Computed properties of Pb2Hg6SeSTe6 (R3m)

Pb2Hg6SeSTe6 was modelled from CdHg3SeTe3 (R3m; itself made from CdHg3Te4 by substitution) by replacing 50% of the Se by S in an ordered pattern, then replacing Cd by Pb.

We optimised the atoms and lattice with plane-wave PBEsol in VASP, keeping the symmetry. For comparison we relaxed it with the machine-learned potential PET-OMat-S.

Computing times, on virtual CPUs of a shared server
Method | k-points | One run
PBEsol (VASP) | 3×3×3 | 4.6 min on 2 CPUs
PET-OMat-S | n/a | under 1 s on 1 CPU
One run is the wall time to compute the 16-atom cell from scratch, at fixed geometry with those k-points, plus any analysis of its bands, orbitals and charges, which differs between methods.

An atom moved by 0.9 Å as the cell relaxed, so its bonds may not be those that it was built with. Spin-orbit coupling is left out of the properties listed below, though the crystal holds Hg, Pb and Te. The formation energy's elemental references include the S8 molecule.

The crystal is trigonal (R3m). Its primitive cell in POSCAR format:
Pb2Hg6SeSTe6
1.0
4.449 -7.706 0
4.449 7.706 0
0 5.1373 7.8024
S Se Pb Te Hg
1 1 2 6 6
Direct
0.3481 0.6519 0.0443
0.8331 0.1669 0.4993
0.9702 0.0298 0.9105
0.4755 0.5245 0.4266
0.8698 0.6055 0.6587
0.3612 0.1057 0.1498
0.3945 0.1302 0.6587
0.8943 0.6388 0.1498
0.3945 0.6055 0.6587
0.8943 0.1057 0.1498
0.4991 0.9846 0.5299
0.0105 0.4879 0.0347
0.0154 0.5009 0.5299
0.5121 0.9895 0.0347
0.0154 0.9846 0.5299
0.5121 0.4879 0.0347

At 0 K, PET-OMat-S finds no imaginary vibration at the zone centre.

Property | Method and value
Band gap (eV) | PBEsol gives 0.27
Formation energy (eV/atom) | PBEsol gives −0.121, PET-OMat-S gives −0.164
Volume per atom (Å³) | PBEsol gives 33.44, PET-OMat-S gives 37.14
Bulk modulus (GPa) | PET-OMat-S gives 28